Crystal record: Ga2TeS (R-3m)

This crystal was built from In2TeS (R-3m; itself made from InTe by substitution) by replacing In by Ga.

How was it computed?
We optimised the atoms and lattice with plane-wave PBEsol in GPAW, keeping the symmetry. For comparison we relaxed it with the machine-learned potential PET-OMAD-S.

Computing times, on virtual CPUs of a shared server
Method | k-points | One run
PBEsol (GPAW) | 10×10×10 | 2.4 min on 2 CPUs
r2SCAN+rVV10 (VASP) | 10×10×10 | not given
PET-OMAD-S | n/a | under 1 s on 1 CPU
One run is the wall time to compute the 4-atom cell from scratch, at fixed geometry with those k-points, plus any analysis of its bands, orbitals and charges, which differs between methods.

A machine-learned potential finds that this structure, once disturbed, distorts and gains at least 50 meV per atom. The density of states is a broadened average over interpolated bands, and can be 20% or more from the value at the Fermi level itself. The formation energy's elemental references include the S8 molecule. The Fermi velocity is from interpolated bands, which at times puts it 10 to 20% too low.

Where are the atoms?
The crystal is trigonal (R-3m). Its primitive cell in extended XYZ format, in Å:
4
Lattice="1.9457 1.1233 6.3493 -1.9457 1.1233 6.3493 0 -2.2466 6.3493" pbc="T T T"
S 0 0 9.524
Ga 0 0 4.595
Ga 0 0 14.453
Te 0 0 0

What does the calculation predict?
Property | PBEsol | PET-OMAD-S
Formation energy (eV/atom) | −0.315 | −0.283
Volume per atom (Å³) | 20.82 | 20.96
Bulk modulus (GPa) | n/a | 60
Density of states at E_F (states/eV per atom) | 0.42 | n/a
Mean Fermi velocity (10⁵ m/s) | 9.7 | n/a

It has no band gap in PBEsol, and the states at the Fermi level are mainly Ga s, S p and Te p.

What is known of its stability?
At 0 K, PET-OMAD-S finds no imaginary vibration in a supercell of 32 atoms.